Relaxed structures: InSb

Biaxial strain was applied to InSb in the (001) plane. Positive strain is tensile. The atoms and the rest of the lattice relaxed, so that the only stress is the imposed one.

InSb (I-4m2), -0.8% biaxial strain in the (001) plane, relaxed in PBEsol (Quantum ESPRESSO):
{"group": "I-4m2", "cell": {"a": 5.763, "c": 3.173}, "sites": [["In", "2d", 0, 0.5, 0.75], ["Sb", "2a", 0, 0, 0]]}

InSb (I-4m2), +0.8% biaxial strain in the (001) plane, relaxed in PBEsol (Quantum ESPRESSO):
{"group": "I-4m2", "cell": {"a": 5.856, "c": 3.155}, "sites": [["In", "2d", 0, 0.5, 0.75], ["Sb", "2a", 0, 0, 0]]}

InSb (I-4m2), +1.6% biaxial strain in the (001) plane, relaxed in PBEsol (Quantum ESPRESSO):
{"group": "I-4m2", "cell": {"a": 5.903, "c": 3.147}, "sites": [["In", "2d", 0, 0.5, 0.75], ["Sb", "2a", 0, 0, 0]]}

InSb (I-4m2), +1.6% biaxial strain in the (001) plane, other dimensions held, relaxed in PBEsol (Quantum ESPRESSO):
{"group": "I-4m2", "cell": {"a": 5.903, "c": 3.163}, "sites": [["In", "2d", 0, 0.5, 0.75], ["Sb", "2a", 0, 0, 0]]}
